Relaxed structures: NbPtS4

In NbPtS4, every Nb atom was replaced by V or Ta. Each began in the structure of NbPtS4, and the atoms and the lattice relaxed within its symmetry.

NbPtS4 (P2/m), unstable to distortion according to a learned potential, relaxed in rev-vdW-DF2 (VASP):
{"group": "P2/m", "cell": {"a": 5.574, "b": 3.513, "c": 5.984, "beta": 90.75}, "sites": [["Nb", "1f", 0, 0.5, 0.5], ["Pt", "1a", 0, 0, 0], ["S", "2m", 0.2591, 0, 0.6748], ["S", "2n", 0.2458, 0.5, 0.1632]]}

VPtS4 (P2/m), spin-polarized, unstable to distortion according to a learned potential, relaxed in rev-vdW-DF2 (VASP):
{"group": "P2/m", "cell": {"a": 5.277, "b": 3.421, "c": 6.0, "beta": 90.04}, "sites": [["Pt", "1a", 0, 0, 0], ["S", "2m", 0.2551, 0, 0.665], ["S", "2n", 0.2505, 0.5, 0.1716], ["V", "1f", 0, 0.5, 0.5]]}

TaPtS4 (P2/m), unstable to distortion according to a learned potential, relaxed in rev-vdW-DF2 (VASP):
{"group": "P2/m", "cell": {"a": 5.619, "b": 3.513, "c": 6.0, "beta": 90.43}, "sites": [["Pt", "1a", 0, 0, 0], ["S", "2m", 0.2549, 0, 0.6726], ["S", "2n", 0.2435, 0.5, 0.1645], ["Ta", "1f", 0, 0.5, 0.5]]}

VPtS4 (P2/m), held on the lattice of NbPtS4, spin-polarized, relaxed in rev-vdW-DF2 (VASP):
{"group": "P2/m", "cell": {"a": 5.573, "b": 3.513, "c": 5.986, "beta": 90.74}, "sites": [["Pt", "1a", 0, 0, 0], ["S", "2m", 0.2405, 0, 0.6658], ["S", "2n", 0.2347, 0.5, 0.17], ["V", "1f", 0, 0.5, 0.5]]}
